Crystal record: Ba4Bi2PN (Amm2)

Ba4Bi2PN was derived from Sr4In2PN (Amm2; itself made from Ca2AuN by substitution) by replacing In by Bi, then replacing Sr by Ba.

Method
Structure relaxed by r2SCAN in our DFT code. Relaxed separately: PBE (VASP) and the machine-learned potential PET-MAD-S 1.6.

Computing times, on virtual CPUs of a shared Intel Xeon (Granite Rapids) server
Method | k-points | One run
r2SCAN (our DFT code) | 9×7×9 | 69 s on 6 CPUs
r2SCAN (VASP) | 9×7×9 | not given
PBE (VASP) | 9×7×9 | not given
r2SCAN+SOC (our DFT code) | 9×7×9 | 12 min on 6 CPUs
PET-MAD-S 1.6 | n/a | under 1 s on 1 CPU
One run is the wall time to compute the 8-atom cell from scratch, at fixed geometry with those k-points, plus any analysis of its bands, orbitals and charges, which differs between methods.

A machine-learned potential finds that this structure, once disturbed, distorts and gains at least 32 meV per atom. The density of states is a broadened average over interpolated bands, and can be 20% or more from the value at the Fermi level itself. The orbitals' densities at the program's own Fermi level add up to more than the r2SCAN density of states. Two such values in three are over 10% too low, and some by half. The formation energy's elemental references include orthorhombic P.

Properties
Formation energy (eV/atom): r2SCAN gives −0.790, PBE gives −0.650, PET-MAD-S 1.6 gives −0.825
Volume per atom (Å³): r2SCAN gives 35.86, PBE gives 36.05, PET-MAD-S 1.6 gives 35.53
Density of states at E_F (states/eV per atom): r2SCAN gives 0.42, PBE gives 0.43

It has no band gap in r2SCAN, and the states at the Fermi level are mainly Bi p and N p. With 12×9×12 k-points in place of 9×7×9, r2SCAN gives a density of states at E_F of 0.48 states/eV per atom.

Stability
At 0 K, PET-MAD-S 1.6 finds it unstable, with imaginary vibration at the zone centre (down to 49i cm⁻¹).

Structure
data_Ba4Bi2PN
_symmetry_space_group_name_H-M 'Amm2'
_symmetry_Int_Tables_number 38
_cell_length_a 5.903
_cell_length_b 4.236
_cell_length_c 22.947
_cell_angle_alpha 90
_cell_angle_beta 90
_cell_angle_gamma 90
loop_
_atom_site_label
_atom_site_fract_x
_atom_site_fract_y
_atom_site_fract_z
N1 0.5 0 0.1898
P1 0 0 0.8063
Ba1 0 0 0.4045
Ba2 0.5 0 0.6106
Ba3 0 0 0.2041
Ba4 0.5 0 0.7714
Bi1 0.5 0 0.9767
Bi2 0 0 0.0367